Relaxed structures: PbI2

Sheets with different numbers of (0001) layers were taken from layered PbI2, stacked as in the bulk. Each sheet stands free in vacuum, and its atoms and in-plane lattice relaxed.

PbI2 (P3m1), relaxed in r2SCAN+rVV10:
{"group": "P3m1", "cell": {"a": 4.56, "c": 49.393}, "sites": [["I", "1a", 0, 0, 0.752], ["I", "1b", "1/3", "2/3", 0.0379], ["I", "1b", "1/3", "2/3", 0.1806], ["I", "1b", "1/3", "2/3", 0.3233], ["I", "1b", "1/3", "2/3", 0.4661], ["I", "1b", "1/3", "2/3", 0.6089], ["I", "1b", "1/3", "2/3", 0.8951], ["I", "1c", "2/3", "1/3", 0.1044], ["I", "1c", "2/3", "1/3", 0.2471], ["I", "1c", "2/3", "1/3", 0.3899], ["I", "1c", "2/3", "1/3", 0.5327], ["I", "1c", "2/3", "1/3", 0.6758], ["I", "1c", "2/3", "1/3", 0.819], ["I", "1c", "2/3", "1/3", 0.9617], ["Pb", "1a", 0, 0, 0.1425], ["Pb", "1a", 0, 0, 0.2852], ["Pb", "1a", 0, 0, 0.428], ["Pb", "1a", 0, 0, 0.5708], ["Pb", "1a", 0, 0, 0.857], ["Pb", "1a", 0, 0, 0.9998], ["Pb", "1b", "1/3", "2/3", 0.7139]]}

PbI2 (P3m1), relaxed in rVV10:
{"group": "P3m1", "cell": {"a": 4.609, "c": 48.756}, "sites": [["I", "1a", 0, 0, 0.7533], ["I", "1b", "1/3", "2/3", 0.0391], ["I", "1b", "1/3", "2/3", 0.1818], ["I", "1b", "1/3", "2/3", 0.3245], ["I", "1b", "1/3", "2/3", 0.4673], ["I", "1b", "1/3", "2/3", 0.61], ["I", "1b", "1/3", "2/3", 0.8965], ["I", "1c", "2/3", "1/3", 0.1032], ["I", "1c", "2/3", "1/3", 0.2459], ["I", "1c", "2/3", "1/3", 0.3886], ["I", "1c", "2/3", "1/3", 0.5313], ["I", "1c", "2/3", "1/3", 0.6746], ["I", "1c", "2/3", "1/3", 0.8179], ["I", "1c", "2/3", "1/3", 0.9605], ["Pb", "1a", 0, 0, 0.1425], ["Pb", "1a", 0, 0, 0.2852], ["Pb", "1a", 0, 0, 0.4279], ["Pb", "1a", 0, 0, 0.5707], ["Pb", "1a", 0, 0, 0.8572], ["Pb", "1a", 0, 0, 0.9998], ["Pb", "1b", "1/3", "2/3", 0.714]]}

PbI2 (P3m1), relaxed in r2SCAN+rVV10+SOC:
{"group": "P3m1", "cell": {"a": 4.539, "c": 49.553}, "sites": [["I", "1a", 0, 0, 0.7522], ["I", "1b", "1/3", "2/3", 0.0381], ["I", "1b", "1/3", "2/3", 0.1808], ["I", "1b", "1/3", "2/3", 0.3235], ["I", "1b", "1/3", "2/3", 0.4663], ["I", "1b", "1/3", "2/3", 0.6091], ["I", "1b", "1/3", "2/3", 0.8953], ["I", "1c", "2/3", "1/3", 0.1042], ["I", "1c", "2/3", "1/3", 0.247], ["I", "1c", "2/3", "1/3", 0.3897], ["I", "1c", "2/3", "1/3", 0.5325], ["I", "1c", "2/3", "1/3", 0.6756], ["I", "1c", "2/3", "1/3", 0.8187], ["I", "1c", "2/3", "1/3", 0.9615], ["Pb", "1a", 0, 0, 0.1425], ["Pb", "1a", 0, 0, 0.2853], ["Pb", "1a", 0, 0, 0.428], ["Pb", "1a", 0, 0, 0.5708], ["Pb", "1a", 0, 0, 0.857], ["Pb", "1a", 0, 0, 0.9998], ["Pb", "1b", "1/3", "2/3", 0.7139]]}

A sheet of PbI2 (P3m1), 1 layer, relaxed in r2SCAN+rVV10:
3
Lattice="4.5593 0 0 -2.2797 3.9485 0 0 0 16.8336" pbc="T T F"
I 2.28 1.316 6.532
Pb 0 0 8.417
I 0 2.632 10.302

A sheet of PbI2 (P3m1), 1 layer, relaxed in rVV10:
3
Lattice="4.5892 0 0 -2.2946 3.9744 0 0 0 16.8336" pbc="T T F"
I 2.295 1.325 6.485
Pb 0 0 8.417
I 0 2.65 10.349

A sheet of PbI2 (P3m1), 1 layer, relaxed in r2SCAN+rVV10+SOC:
3
Lattice="4.537 0 0 -2.2685 3.9291 0 0 0 16.8336" pbc="T T F"
I 2.268 1.31 6.516
Pb 0 0 8.417
I 0 2.619 10.318

A sheet of PbI2 (P3m1), 2 layers, relaxed in r2SCAN+rVV10:
6
Lattice="4.5593 0 0 -2.2796 3.9484 0 0 0 23.7855" pbc="T T F"
I 2.28 1.316 6.474
Pb 0 0 8.358
I 0 2.632 10.242
I 2.28 1.316 13.544
Pb 0 0 15.427
I 0 2.632 17.311

A sheet of PbI2 (P3m1), 2 layers, relaxed in rVV10:
6
Lattice="4.5972 0 0 -2.2986 3.9813 0 0 0 23.7855" pbc="T T F"
I 2.299 1.327 6.465
Pb 0 0 8.392
I 0 2.654 10.319
I 2.299 1.327 13.467
Pb 0 0 15.393
I 0 2.654 17.32

A sheet of PbI2 (P3m1), 2 layers, relaxed in r2SCAN+rVV10+SOC:
6
Lattice="4.5375 0 0 -2.2687 3.9296 0 0 0 23.7855" pbc="T T F"
I 2.269 1.31 6.446
Pb 0 0 8.345
I 0 2.62 10.245
I 2.269 1.31 13.54
Pb 0 0 15.44
I 0 2.62 17.34

A sheet of PbI2 (P3m1), 3 layers, relaxed in r2SCAN+rVV10:
9
Lattice="4.5575 0 0 -2.2788 3.9469 0 0 0 30.7406" pbc="T T F"
I 2.279 1.316 6.394
Pb 0 0 8.28
I 0 2.631 10.166
I 2.279 1.316 13.485
Pb 0 0 15.37
I 0 2.631 17.255
I 2.279 1.316 20.573
Pb 0 0 22.459
I 0 2.631 24.345

A sheet of PbI2 (P3m1), 3 layers, relaxed in rVV10:
9
Lattice="4.601 0 0 -2.3005 3.9846 0 0 0 30.7406" pbc="T T F"
I 2.3 1.328 6.454
Pb 0 0 8.379
I 0 2.656 10.304
I 2.3 1.328 13.446
Pb 0 0 15.37
I 0 2.656 17.293
I 2.3 1.328 20.435
Pb 0 0 22.36
I 0 2.656 24.285

A sheet of PbI2 (P3m1), 3 layers, relaxed in r2SCAN+rVV10+SOC:
9
Lattice="4.5374 0 0 -2.2687 3.9295 0 0 0 30.7406" pbc="T T F"
I 2.269 1.31 6.376
Pb 0 0 8.276
I 0 2.62 10.176
I 2.269 1.31 13.471
Pb 0 0 15.37
I 0 2.62 17.268
I 2.269 1.31 20.563
Pb 0 0 22.463
I 0 2.62 24.363

A sheet of PbI2 (P3m1), 4 layers, relaxed in r2SCAN+rVV10 (doubtful):
12
Lattice="4.5656 0 0 -2.2828 3.9539 0 0 0 37.6966" pbc="T T F"
I 2.283 1.318 6.437
Pb 0 0 8.317
I 0 2.636 10.197
I 2.283 1.318 13.467
Pb 0 0 15.344
I 0 2.636 17.221
I 2.283 1.318 20.473
Pb 0 0 22.35
I 0 2.636 24.227
I 2.283 1.318 27.497
Pb 0 0 29.377
I 0 2.636 31.257

A sheet of PbI2 (P3m1), 4 layers, relaxed in rVV10:
12
Lattice="4.6007 0 0 -2.3004 3.9843 0 0 0 37.6966" pbc="T T F"
I 2.3 1.328 6.434
Pb 0 0 8.359
I 0 2.656 10.284
I 2.3 1.328 13.429
Pb 0 0 15.353
I 0 2.656 17.276
I 2.3 1.328 20.418
Pb 0 0 22.342
I 0 2.656 24.265
I 2.3 1.328 27.41
Pb 0 0 29.335
I 0 2.656 31.26

A sheet of PbI2 (P3m1), 4 layers, relaxed in r2SCAN+rVV10+SOC:
12
Lattice="4.5376 0 0 -2.2688 3.9296 0 0 0 37.6966" pbc="T T F"
I 2.269 1.31 6.32
Pb 0 0 8.22
I 0 2.62 10.12
I 2.269 1.31 13.409
Pb 0 0 15.307
I 0 2.62 17.205
I 2.269 1.31 20.489
Pb 0 0 22.387
I 0 2.62 24.285
I 2.269 1.31 27.574
Pb 0 0 29.474
I 0 2.62 31.374
